Relaxed structures: BaSrRu2O6

Biaxial strain was applied to BaSrRu2O6 in the (001) plane. Positive strain is tensile. Indices refer to the conventional cell of the ordered crystal (Imm2). The atoms and the rest of the lattice relaxed, so that the only stress is the imposed one.

BaSrRu2O6 (Imm2), -0.8% biaxial strain in the (001) plane, spin-polarized, relaxed in PBE (VASP):
{"group": "Imm2", "cell": {"a": 5.617, "b": 7.933, "c": 5.742}, "sites": [["Ba", "2a", 0, 0, 0.9985], ["O", "2a", 0, 0, 0.5368], ["O", "2b", 0, 0.5, 0.4404], ["O", "8e", 0.2424, 0.2759, 0.7577], ["Ru", "4d", 0, 0.2501, 0.4987], ["Sr", "2b", 0, 0.5, 0.9958]]}

BaSrRu2O6 (Imm2), -1.6% biaxial strain in the (001) plane, spin-polarized, relaxed in PBE (VASP):
{"group": "Imm2", "cell": {"a": 5.572, "b": 7.869, "c": 5.782}, "sites": [["Ba", "2a", 0, 0, 0.9975], ["O", "2a", 0, 0, 0.5392], ["O", "2b", 0, 0.5, 0.4387], ["O", "8e", 0.2426, 0.2766, 0.7575], ["Ru", "4d", 0, 0.2501, 0.4987], ["Sr", "2b", 0, 0.5, 0.9972]]}

BaSrRu2O6 (Imm2), -2.4% biaxial strain in the (001) plane, spin-polarized, relaxed in PBE (VASP):
{"group": "Imm2", "cell": {"a": 5.527, "b": 7.805, "c": 5.821}, "sites": [["Ba", "2a", 0, 0, 0.9965], ["O", "2a", 0, 0, 0.542], ["O", "2b", 0, 0.5, 0.4364], ["O", "8e", 0.2428, 0.2776, 0.7573], ["Ru", "4d", 0, 0.2501, 0.4987], ["Sr", "2b", 0, 0.5, 0.9984]]}

BaSrRu2O6 (Imm2), -2.4% biaxial strain in the (001) plane, other dimensions held, spin-polarized, relaxed in PBE (VASP):
{"group": "Imm2", "cell": {"a": 5.527, "b": 7.805, "c": 5.704}, "sites": [["Ba", "2a", 0, 0, 0.998], ["O", "2a", 0, 0, 0.5386], ["O", "2b", 0, 0.5, 0.4385], ["O", "8e", 0.2426, 0.2764, 0.7573], ["Ru", "4d", 0, 0.2501, 0.4991], ["Sr", "2b", 0, 0.5, 0.9973]]}
